AuAg9InSb (Pm)

This crystal was derived from AuAg9InSn (Amm2; itself made from Ag3In by substitution) by replacing Sn by Sb.

How was it computed?
Structure relaxed by PBEsol in the program VASP. Relaxed separately: the machine-learned potential MACE-MPA-0.

Computing times, on virtual CPUs of a shared server
Method | k-points | One run
PBEsol (VASP) | 5×7×4 | 4 min on 2 CPUs
r2SCAN (VASP) | 5×7×4 | 4.4 min on 6 CPUs
MACE-MPA-0 | n/a | under 1 s on 1 CPU
One run is the wall time to compute the 12-atom cell from scratch, at fixed geometry with those k-points, plus any analysis of its bands, orbitals and charges, which differs between methods.

The relaxed crystal lies within 0.1 Å of the higher symmetry Amm2. In a test of crystals so near a higher symmetry, about one in twenty had stopped over 1 meV per atom short of its minimum. The density of states is a broadened average over interpolated bands, and can be 20% or more from the value at the Fermi level itself.

Where are the atoms?
The crystal is monoclinic, Pm (No. 6), with a = 5.868 Å, b = 4.119 Å, c = 9.232 Å, β = 108.5°. Its sites are Ag 1b (0.162, 1/2, 0.839), 1a (0.501, 0, 0.003), 1b (0.328, 1/2, 0.164), 1b (0.837, 1/2, 0.164), 1a (0.166, 0, 0.329), 1b (0.995, 1/2, 0.497), 1b (0.502, 1/2, 0.497), 1a (0.834, 0, 0.669), 1b (0.676, 1/2, 0.839); In 1a (0.666, 0, 0.329); Sb 1a (0.335, 0, 0.671); Au 1a (0, 0, 0.001).

What does the calculation predict?
Property | Method and value
Formation energy (eV/atom) | PBEsol gives −0.029, MACE-MPA-0 gives −0.023
Volume per atom (Å³) | PBEsol gives 17.64, MACE-MPA-0 gives 18.99
Bulk modulus (GPa) | MACE-MPA-0 gives 75
Density of states within 0.4 eV of E_F (states/eV per atom) | PBEsol gives 0.27

It has no band gap in PBEsol.

What is known of its stability?
At 0 K, MACE-MPA-0 finds no imaginary vibration in a supercell of 48 atoms.